Relaxed structures: Mn3Pt

A uniaxial stress strained Mn3Pt along [110]. Positive strain is tensile. The atoms and the rest of the lattice relaxed, so that the only stress is the imposed one.

Mn3Pt (Pm-3m), spin-polarized, relaxed in mBEEF (VASP):
{"group": "Pm-3m", "cell": {"a": 3.936}, "sites": [["Mn", "3c", 0, 0.5, 0.5], ["Pt", "1a", 0, 0, 0]]}

Mn3Pt (Pm-3m), spin-polarized, relaxed in HSE06 (our DFT code):
{"group": "Pm-3m", "cell": {"a": 4.017}, "sites": [["Mn", "3c", 0, 0.5, 0.5], ["Pt", "1a", 0, 0, 0]]}

Mn3Pt (Pm-3m), -1.2% uniaxial strain along [110], spin-polarized, relaxed in r2SCAN (our DFT code):
{"group": "Cmmm", "cell": {"a": 5.496, "b": 5.509, "c": 4.032}, "sites": [["Mn", "2b", 0, 0.5, 0], ["Mn", "4f", 0.25, 0.25, 0.5], ["Pt", "2a", 0, 0, 0]]}

Mn3Pt (Pm-3m), +1.2% uniaxial strain along [110], spin-polarized, relaxed in r2SCAN (our DFT code):
{"group": "Cmmm", "cell": {"a": 5.63, "b": 5.712, "c": 3.775}, "sites": [["Mn", "2b", 0, 0.5, 0], ["Mn", "4f", 0.25, 0.25, 0.5], ["Pt", "2a", 0, 0, 0]]}
